Relaxed structures: La4PdSeS2

In La4PdSeS2, a fraction x of the S atoms was replaced by O. Every composition used one cell of 16 atoms with 4 of these sites, and the atoms and the lattice relaxed.

La4PdSeS2 (P2/m), relaxed in PBEsol (VASP):
{"group": "P2/m", "cell": {"a": 7.277, "b": 4.131, "c": 7.281, "beta": 109.37}, "sites": [["La", "2m", 0.2648, 0, 0.7525], ["La", "2n", 0.2571, 0.5, 0.2497], ["Pd", "1a", 0, 0, 0], ["S", "1e", 0.5, 0.5, 0], ["S", "1g", 0.5, 0, 0.5], ["Se", "1f", 0, 0.5, 0.5]]}

La4PdSeO2 (P2/m), relaxed in PBEsol (VASP):
{"group": "P2/m", "cell": {"a": 6.744, "b": 3.831, "c": 6.982, "beta": 108.33}, "sites": [["La", "2m", 0.2339, 0, 0.7032], ["La", "2n", 0.2662, 0.5, 0.2945], ["O", "1f", 0, 0.5, 0.5], ["O", "1g", 0.5, 0, 0.5], ["Pd", "1a", 0, 0, 0], ["Se", "1e", 0.5, 0.5, 0]]}
